Relaxed structures: SrAlGe

In SrAlGe, a fraction x of the Al atoms was replaced by Ga. Every composition used one cell of 12 atoms with 4 of these sites, and the atoms and the lattice relaxed.

Sr4Al3GaGe4 (P-6m2), relaxed in PBEsol (doubtful: the k-mesh, or the interpolation on it, may be too coarse):
{"group": "P-6m2", "cell": {"a": 8.559, "c": 4.653}, "sites": [["Al", "3k", 0.5003, 0.0006, 0.5], ["Ga", "1b", 0, 0, 0.5], ["Ge", "1f", "2/3", "1/3", 0.5], ["Ge", "3k", 0.1666, 0.3332, 0.5], ["Sr", "1c", "1/3", "2/3", 0], ["Sr", "3j", 0.3293, 0.1646, 0]]}

Sr2AlGaGe2 (Pmm2), relaxed in r2SCAN (doubtful: the k-mesh, or the interpolation on it, may be too coarse):
{"group": "Pmm2", "cell": {"a": 4.286, "b": 4.743, "c": 7.427}, "sites": [["Al", "1d", 0.5, 0.5, 0.1675], ["Ga", "1b", 0, 0.5, 0.6658], ["Ge", "1b", 0, 0.5, 0.3333], ["Ge", "1d", 0.5, 0.5, 0.8335], ["Sr", "1a", 0, 0, 0.9956], ["Sr", "1c", 0.5, 0, 0.5043]]}

Sr2AlGaGe2 (Pmm2), relaxed in PBEsol (doubtful: the k-mesh, or the interpolation on it, may be too coarse):
{"group": "Pmm2", "cell": {"a": 4.274, "b": 4.639, "c": 7.407}, "sites": [["Al", "1d", 0.5, 0.5, 0.1673], ["Ga", "1b", 0, 0.5, 0.666], ["Ge", "1b", 0, 0.5, 0.3336], ["Ge", "1d", 0.5, 0.5, 0.8332], ["Sr", "1a", 0, 0, 0.9959], ["Sr", "1c", 0.5, 0, 0.504]]}

Sr4AlGa3Ge4 (P-6m2), unstable to distortion according to a learned potential, relaxed in PBEsol (doubtful: the k-mesh, or the interpolation on it, may be too coarse):
{"group": "P-6m2", "cell": {"a": 8.539, "c": 4.624}, "sites": [["Al", "1f", "2/3", "1/3", 0.5], ["Ga", "3k", 0.1662, 0.3325, 0.5], ["Ge", "1d", "1/3", "2/3", 0.5], ["Ge", "3k", 0.333, 0.1665, 0.5], ["Sr", "1a", 0, 0, 0], ["Sr", "3j", 0.0039, 0.502, 0]]}

SrGaGe (P-6m2), relaxed in r2SCAN (doubtful: the k-mesh, or the interpolation on it, may be too coarse):
{"group": "P-6m2", "cell": {"a": 4.269, "c": 4.715}, "sites": [["Ga", "1d", "1/3", "2/3", 0.5], ["Ge", "1f", "2/3", "1/3", 0.5], ["Sr", "1a", 0, 0, 0]]}

SrGaGe (P-6m2), relaxed in PBEsol (doubtful: the k-mesh, or the interpolation on it, may be too coarse):
{"group": "P-6m2", "cell": {"a": 4.259, "c": 4.611}, "sites": [["Ga", "1d", "1/3", "2/3", 0.5], ["Ge", "1b", 0, 0, 0.5], ["Sr", "1e", "2/3", "1/3", 0]]}
